Computed properties of Hf2ZrCN2 (I4/mmm)

The starting structure is that of HfN (Fm-3m), with 1/3 of the Hf replaced by Zr and 1/3 of the N replaced by C in one ordered arrangement.

How was it computed?
We optimised the atoms and lattice with plane-wave PBE in Quantum ESPRESSO, keeping the symmetry. For comparison we relaxed it with the machine-learned potential MACE-MPA-0.

Computing times, on virtual CPUs of a shared server
Method | k-points | One run
PBE (Quantum ESPRESSO) | 12×12×12 | 86 s on 6 CPUs
MACE-MPA-0 | n/a | under 1 s on 1 CPU
One run is the wall time to compute the 6-atom cell from scratch, at fixed geometry with those k-points, plus any analysis of its bands, orbitals and charges, which differs between methods.

The density of states is a broadened average over interpolated bands, and can be 20% or more from the value at the Fermi level itself. The formation energy's elemental references include diamond-cubic C.

Where are the atoms?
The crystal is tetragonal (I4/mmm). Its primitive cell in POSCAR format:
Hf2ZrCN2
1.0
0 -3.2447 0
-3.2447 0 0
-1.6224 1.6224 -6.9309
C N Zr Hf
1 2 1 2
Direct
0.5 0.5 0
0.1707 0.8293 0.3415
0.8293 0.1707 0.6585
0 0 0
0.6635 0.3365 0.327
0.3365 0.6635 0.673

What does the calculation predict?
Property | Method and value
Formation energy (eV/atom) | PBE gives −1.521, MACE-MPA-0 gives −1.577
Volume per atom (Å³) | PBE gives 12.16, MACE-MPA-0 gives 12.02
Bulk modulus (GPa) | MACE-MPA-0 gives 275
Density of states at E_F (states/eV per atom) | PBE gives 0.25

It has no band gap in PBE, and the states at the Fermi level are mainly Hf d and Zr d.

What is known of its stability?
At 0 K, MACE-MPA-0 finds no imaginary vibration in a supercell of 24 atoms.